Relaxed structures: FePt6Cu

In FePt6Cu, one Cu atom in 4 was replaced by Zn or Ga. All runs used one cell of 32 atoms, in which the atoms and the lattice relaxed.

Zn substituting for Cu in FePt6Cu (P4/mmm), 1 in 4, spin-polarized, relaxed in PBEsol:
{"group": "I4/mmm", "cell": {"a": 7.718, "c": 15.345}, "sites": [["Cu", "2b", 0, 0, 0.5], ["Cu", "4c", 0, 0.5, 0], ["Fe", "4d", 0, 0.5, 0.25], ["Fe", "4e", 0, 0, 0.2503], ["Pt", "8f", 0.25, 0.25, 0.25], ["Pt", "8h", 0.2495, 0.2495, 0.5], ["Pt", "16n", 0, 0.2499, 0.3741], ["Pt", "16n", 0, 0.2506, 0.1261], ["Zn", "2a", 0, 0, 0]]}

Ga substituting for Cu in FePt6Cu (P4/mmm), 1 in 4, spin-polarized, relaxed in PBEsol:
{"group": "I4/mmm", "cell": {"a": 7.72, "c": 15.369}, "sites": [["Cu", "2b", 0, 0, 0.5], ["Cu", "4c", 0, 0.5, 0], ["Fe", "4d", 0, 0.5, 0.25], ["Fe", "4e", 0, 0, 0.2511], ["Ga", "2a", 0, 0, 0], ["Pt", "8f", 0.25, 0.25, 0.25], ["Pt", "8h", 0.2497, 0.2497, 0.5], ["Pt", "16n", 0, 0.2499, 0.374], ["Pt", "16n", 0, 0.2506, 0.1263]]}
